Ag4Br3Cl (P-43m)

Ag4Br3Cl was modelled from AgBr (Fm-3m) by relaxing it anew from the zinc blende structure, then replacing 25% of the Br by Cl in an ordered pattern.

The geometry is from r2SCAN (our DFT code, 500 eV cutoff) under symmetry constraints. Single-point runs followed with the hybrid HSE06+D3(BJ) (VASP). Values from the machine-learned potential PET-MAD-S 1.6 and r2SCAN+D3(BJ) (our DFT code) follow a separate relaxation.

Computing times, on virtual CPUs of a shared Intel Xeon (Granite Rapids) server
Method | k-points | One run
r2SCAN (our DFT code) | 4×4×4 | 71 s on 1 CPU
r2SCAN (VASP) | 4×4×4 | not given
r2SCAN+D3(BJ) (our DFT code) | 4×4×4 | 15 s on 1 CPU
HSE06+D3(BJ) (VASP) | 3×3×3 | not given
PET-MAD-S 1.6 | n/a | under 1 s on 1 CPU
One run is the wall time to compute the 8-atom cell from scratch, at fixed geometry with those k-points, plus any analysis of its bands, orbitals and charges, which differs between methods.

The formation energy's elemental references include the Br2 molecule.

{"space_group": "P-43m (No. 215)", "abc_angstrom": [6.18, 6.18, 6.18], "angles": [90, 90, 90], "sites": [["Cl", "1a", 0, 0, 0], ["Br", "3c", 0, 0.5, 0.5], ["Ag", "4e", 0.2429, 0.2429, 0.7571]]}

Ag has 3 Br at 2.70 and 1 Cl at 2.60 Å.

At 0 K, r2SCAN finds a vibration that is very soft or unstable, though r2SCAN in the program VASP finds no imaginary vibration at the zone centre.

Band gap (eV): r2SCAN gives 1.56, HSE06+D3(BJ) gives 2.49, r2SCAN+D3(BJ) gives 1.53
Formation energy (eV/atom): r2SCAN gives −0.534, PET-MAD-S 1.6 gives −0.529, r2SCAN+D3(BJ) gives −0.524
Volume per atom (Å³): r2SCAN gives 29.51, PET-MAD-S 1.6 gives 29.57, r2SCAN+D3(BJ) gives 28.86
Bulk modulus (GPa): r2SCAN gives 33
Harmonic-mean electron mass (m_e): r2SCAN gives 0.263
Harmonic-mean hole mass (m_e): r2SCAN gives 0.71

In r2SCAN the gap is direct in this ordered cell; the valence edge is mainly Ag d and Br p; the conduction edge is mainly Ag s. The tight-binding model GFN1-xTB disagrees on the harmonic-mean electron mass, giving 0.737 m_e.